Monoclinic ZrSiC2 from first principles

This crystal was derived from HfSiC2 (Pm; itself made from SiC by substitution) by replacing Hf by Zr.

Method
VASP relaxed the cell in PBEsol, with PBE PAW potentials (C, Si, Zr_sv), a 520 eV cutoff, Gaussian smearing of 0.1 eV. A copy was also relaxed with the machine-learned potential PET-OMat-S.

Computing times, on virtual CPUs of a shared server
Method | k-points | One run
PBEsol (VASP) | 7×11×3 | 2.7 min on 12 CPUs
r2SCAN (VASP) | 7×11×3 | 4.9 min on 16 CPUs
PET-OMat-S | n/a | under 1 s on 1 CPU
One run is the wall time to compute the 20-atom cell from scratch, at fixed geometry with those k-points, plus any analysis of its bands, orbitals and charges, which differs between methods.

The density of states is a broadened average over interpolated bands, and can be 20% or more from the value at the Fermi level itself. The formation energy's elemental references include diamond-cubic C.

Structure
The crystal is monoclinic (Pm). Its primitive cell in POSCAR format:
ZrSiC2
1.0
5.4389 0 1.006
0 3.2122 0
2.3207 0 13.9223
C Si Zr
10 5 5
Direct
0.8545 0 0.9274
0.2502 0.5 0.331
0.243 0 0.1433
0.2211 0 0.5541
0.386 0 0.7497
0.4026 0.5 0.9401
0.7403 0 0.3354
0.7787 0.5 0.1099
0.7198 0.5 0.5539
0.8884 0.5 0.7445
0.0104 0 0.792
0.5073 0 0.6082
0.5109 0.5 0.8007
0.6883 0.5 0.9873
0.008 0.5 0.6055
0.9977 0 0.427
0.117 0 0.0184
0.0013 0.5 0.2266
0.4969 0.5 0.426
0.5109 0 0.2193

Properties
Formation energy (eV/atom): PBEsol gives −0.263, PET-OMat-S gives −0.258
Volume per atom (Å³): PBEsol gives 11.79, PET-OMat-S gives 12.04
Bulk modulus (GPa): PET-OMat-S gives 177
Density of states within 0.4 eV of E_F (states/eV per atom): PBEsol gives 0.24

It has no band gap in PBEsol, and the states at the Fermi level are mainly C p and Zr d.

Stability
At 0 K, PET-OMat-S finds no imaginary vibration in a supercell of 40 atoms.